Computed properties of LuScSbBi (R3m)

The starting structure is that of ScBi (Fm-3m), with half of the Sc replaced by Lu and half of the Bi replaced by Sb in one ordered arrangement.

How was it computed?
We optimised the atoms and lattice with plane-wave PBE in VASP, keeping the symmetry. For comparison we relaxed it with the machine-learned potential PET-OMAD-S.

Computing times, on virtual CPUs of a shared server
Method | k-points | One run
PBE (VASP) | 9×9×9 | 2 min on 1 CPU
PET-OMAD-S | n/a | under 1 s on 1 CPU
One run is the wall time to compute the 4-atom cell from scratch, at fixed geometry with those k-points, plus any analysis of its bands, orbitals and charges, which differs between methods.

The density of states is a broadened average over interpolated bands, and can be 20% or more from the value at the Fermi level itself. The Fermi velocity is from interpolated bands, which at times puts it 10 to 20% too low.

Where are the atoms?
{"space_group": "R3m (No. 160, hexagonal axes)", "abc_angstrom": [4.283, 4.283, 21.017], "angles": [90, 90, 120], "sites": [["Sc", "3a", 0, 0, 0.7522], ["Sb", "3a", 0, 0, 0.4969], ["Lu", "3a", 0, 0, 0.2476], ["Bi", "3a", 0, 0, 0.0032]]}

What does the calculation predict?
Property | PBE | PET-OMAD-S
Formation energy (eV/atom) | −0.839 | −0.801
Volume per atom (Å³) | 27.83 | 26.90
Bulk modulus (GPa) | n/a | 56
Density of states at E_F (states/eV per atom) | 0.18 | n/a
Highest phonon at Γ (cm⁻¹) | 207 | 216
Mean Fermi velocity (10⁵ m/s) | 6.7 | n/a

It has no band gap in PBE, and the states at the Fermi level are mainly Sc d and Lu d.

What is known of its stability?
At 0 K, PBE finds no imaginary vibration at the zone centre, though PET-OMAD-S finds a vibration that is very soft or unstable.